Relaxed structures: SrSn4

In SrSn4, a fraction x of the Sr atoms was replaced by La. Every composition used one cell of 10 atoms with 2 of these sites, and the atoms and the lattice relaxed.

SrSn4 (Cmcm), relaxed in PBEsol (VASP):
{"group": "Cmcm", "cell": {"a": 4.736, "b": 16.999, "c": 6.917}, "sites": [["Sn", "4a", 0, 0, 0], ["Sn", "4c", 0, 0.4073, 0.75], ["Sn", "8f", 0, 0.1959, 0.0395], ["Sr", "4c", 0, 0.3899, 0.25]]}
